Relaxed structures from a DFT study of Sn on La's site in La2O3 (P-3m1)

They can include metastable forms and reference structures, such as a clean host or a free molecule. Learned potentials proposed many of the starting structures, and made any amorphous part.

A periodic cell (La23O36Sn, charge -1), relaxed in HSE06:
60
Lattice="7.8705 0 -6.1266 -3.9353 6.8161 -6.1266 3.9353 6.8161 6.1266" pbc="T T T"
O 3.937 9.088 -8.421
O 1.946 5.702 -8.322
O 5.919 5.696 -8.317
La 1.971 7.955 -7.673
La 5.9 7.952 -7.673
La 3.935 4.531 -7.646
O 5.601 3.584 -6.205
O 3.922 6.871 -6.168
O 2.023 10.205 -6.17
O 5.861 10.185 -6.167
O -0.012 6.815 -6.125
La 3.946 2.301 -4.619
La 5.888 5.649 -4.628
La -1.998 5.674 -4.618
La 1.924 5.693 -4.605
La 7.88 9.043 -4.605
La -0.018 9.115 -4.628
La 3.936 9.088 -4.639
La 5.937 12.496 -4.63
Sn 7.871 2.272 -4.479
O 5.93 1.152 -3.997
O 7.873 4.514 -3.992
O 5.897 7.938 -3.978
O -1.993 7.965 -3.993
O 1.96 7.963 -3.979
O 3.95 11.36 -3.979
O -0.016 4.53 -3.941
O 3.892 4.574 -3.943
O 7.867 11.306 -3.943
O 3.942 2.25 -2.192
O 1.921 5.705 -2.187
O 5.933 5.689 -2.191
O 9.818 5.685 -2.19
O 7.873 9.036 -2.186
O -0.008 9.059 -2.193
O 3.936 9.089 -2.201
O 2.013 12.525 -2.189
O -0.001 2.271 -2.141
La 1.966 1.147 -1.472
La -0.008 4.537 -1.472
La 7.872 4.54 -1.545
La 3.924 4.551 -1.519
La 5.897 7.946 -1.534
La 9.848 7.948 -1.473
La 1.965 7.96 -1.535
La 0.014 11.366 -1.519
La 3.944 11.359 -1.536
O 2.271 3.58 -0.079
O 0.006 13.281 -0.078
O 0.008 6.806 0.001
O 3.949 6.844 -0.016
O 7.876 6.828 0.002
O 1.984 10.196 -0.017
O 5.87 10.225 -0.017
La 1.989 5.657 1.509
La 5.937 5.712 1.521
La 3.935 9.087 1.521
O 3.983 4.566 2.183
O 1.986 7.943 2.185
O 5.9 7.973 2.184

A periodic cell (La23O36Sn, charge +1), relaxed in DD-RSH-CAM:
60
Lattice="7.8705 0 -6.1266 -3.9353 6.8161 -6.1266 3.9353 6.8161 6.1266" pbc="T T T"
O 5.919 5.68 -8.361
O 1.865 5.775 -8.323
La 3.834 4.633 -7.701
La 5.855 7.867 -7.59
La 1.919 8.035 -7.59
O 3.935 9.087 -7.226
O 2.029 3.463 -6.211
O 7.845 0.476 -6.074
O 6.328 3.19 -6.074
O 4.046 6.455 -6.083
O 7.837 6.563 -6.094
O -0.202 6.973 -6.094
O 6.162 10.498 -6.085
Sn 7.871 2.272 -4.881
La 3.937 9.088 -4.675
La 4.025 2.227 -4.606
La 2.055 5.604 -4.633
La 5.987 5.628 -4.618
La -1.971 5.779 -4.609
La -0.087 9.04 -4.618
La 7.892 9.201 -4.633
La 5.906 12.594 -4.618
O -0.014 4.578 -4.098
O 4.041 4.48 -3.969
O 1.991 7.925 -4.04
O 5.916 7.984 -4.039
O 3.901 11.355 -4.039
O 7.874 11.484 -3.969
O 6.271 1.39 -3.845
O 7.908 4.096 -3.844
O -2.373 8.142 -3.845
O -0.001 2.272 -2.412
O 3.929 2.26 -2.232
O 2.01 5.615 -2.209
O 6.038 5.721 -2.197
O 9.83 5.692 -2.234
O -0.031 8.95 -2.198
O 3.936 9.089 -2.156
O 7.908 9.158 -2.209
O 1.888 12.495 -2.208
La 1.92 1.163 -1.603
La 0.003 4.489 -1.604
La 4.063 4.589 -1.574
La 2 7.882 -1.581
La 5.949 8.013 -1.581
La 9.885 7.979 -1.604
La -0.025 11.227 -1.576
La 3.857 11.369 -1.579
La 7.968 4.545 -1.462
O 3.958 6.737 -0.086
O 1.888 10.248 -0.084
O 5.538 3.494 0.042
O 8.107 6.913 0.034
O 1.567 3.148 0.053
La 3.935 9.087 1.404
La 1.883 5.625 1.519
La 5.793 5.643 1.494
O 1.944 7.921 2.028
O 5.942 7.947 2.03
O 3.827 4.483 2.156

A periodic cell (La23O36Sn, net moment 1 μB), relaxed in DD-RSH-CAM:
60
Lattice="7.8705 0 -6.1266 -3.9353 6.8161 -6.1266 3.9353 6.8161 6.1266" pbc="T T T"
O 5.918 5.736 -8.363
O 1.932 5.75 -8.316
O 3.938 9.087 -8.332
La 3.94 4.538 -7.64
La 5.891 7.932 -7.599
La 1.961 7.97 -7.597
O 5.632 3.635 -6.219
O 7.803 13.287 -6.228
O 1.984 3.431 -6.132
O 7.838 6.754 -6.078
O -0.034 6.882 -6.08
O 3.955 6.873 -6.141
O 2.014 10.181 -6.146
O 5.842 10.211 -6.144
La 3.952 2.326 -4.63
La 5.893 5.641 -4.612
La -2.016 5.665 -4.631
La 1.923 5.685 -4.575
La 7.891 9.048 -4.575
La -0.026 9.112 -4.612
La 3.938 9.088 -4.587
La 5.941 12.503 -4.614
Sn 7.872 2.272 -4.279
O 6.093 1.258 -4.025
O 7.885 4.319 -4.026
O -0.033 4.53 -3.961
O 5.899 7.939 -3.953
O 1.96 7.965 -3.953
O -2.167 8.051 -4.027
O 3.949 11.361 -3.952
O 3.901 4.577 -3.927
O 7.863 11.316 -3.93
O 3.984 2.235 -2.236
O 1.914 5.701 -2.175
O 5.982 5.677 -2.189
O 9.785 5.658 -2.24
O -0.044 9.019 -2.191
O 7.884 9.032 -2.174
O 3.938 9.09 -2.156
O 2.009 12.535 -2.174
O 0 2.271 -2.144
La 1.991 1.181 -1.497
La -0.037 4.539 -1.495
La 3.928 4.544 -1.513
La 7.89 4.544 -1.471
La 5.911 7.94 -1.535
La 9.865 7.91 -1.497
La 1.957 7.955 -1.534
La 0.005 11.364 -1.512
La 3.942 11.372 -1.534
O 2.291 3.525 -0.105
O 3.949 6.796 -0.009
O 7.947 6.811 0.044
O 1.944 10.22 -0.005
La 2.006 5.643 1.494
La 3.937 9.084 1.527
La 5.929 5.719 1.552
O 3.981 4.554 2.194
O 1.996 7.925 2.167
O 5.913 7.988 2.166

A periodic cell (La23O36Sn, charge -1), relaxed in DD-RSH-CAM:
60
Lattice="7.8705 0 -6.1266 -3.9353 6.8161 -6.1266 3.9353 6.8161 6.1266" pbc="T T T"
O 3.936 9.089 -8.443
O 1.939 5.709 -8.321
O 5.919 5.696 -8.323
La 3.932 4.529 -7.658
La 5.898 7.949 -7.677
La 1.968 7.959 -7.679
O 5.571 3.607 -6.203
O 3.919 6.881 -6.174
O 2.034 10.201 -6.176
O 5.853 10.18 -6.173
O -0.015 6.822 -6.122
La 3.948 2.302 -4.614
La 5.888 5.649 -4.618
La -2 5.675 -4.614
La 1.923 5.692 -4.594
La 7.879 9.042 -4.594
La -0.019 9.117 -4.619
La 3.935 9.087 -4.631
La 5.938 12.498 -4.619
Sn 7.872 2.272 -4.458
O 5.941 1.159 -3.988
O 7.872 4.503 -3.984
O 5.897 7.938 -3.978
O -2.003 7.97 -3.984
O 1.959 7.962 -3.978
O 3.951 11.361 -3.978
O -0.017 4.531 -3.94
O 3.891 4.574 -3.942
O 7.867 11.305 -3.943
O 3.941 2.249 -2.198
O 1.913 5.703 -2.188
O 5.941 5.691 -2.191
O 9.817 5.687 -2.195
O -0.01 9.049 -2.193
O 7.879 9.029 -2.187
O 3.935 9.088 -2.201
O 2.017 12.533 -2.189
O -0.001 2.271 -2.144
La 7.877 4.542 -1.551
La 1.967 1.152 -1.478
La -0.014 4.536 -1.479
La 3.924 4.554 -1.529
La 5.9 7.947 -1.547
La 9.852 7.944 -1.477
La 1.965 7.957 -1.547
La 0.016 11.365 -1.531
La 3.943 11.359 -1.546
O 2.305 3.596 -0.079
O 0.002 13.244 -0.076
O 0.004 6.799 0.006
O 3.956 6.846 -0.018
O 7.883 6.827 0.007
O 1.981 10.19 -0.02
O 5.868 10.228 -0.02
La 1.989 5.653 1.514
La 5.937 5.709 1.534
La 3.936 9.089 1.529
O 3.985 4.567 2.183
O 1.987 7.942 2.188
O 5.901 7.972 2.185
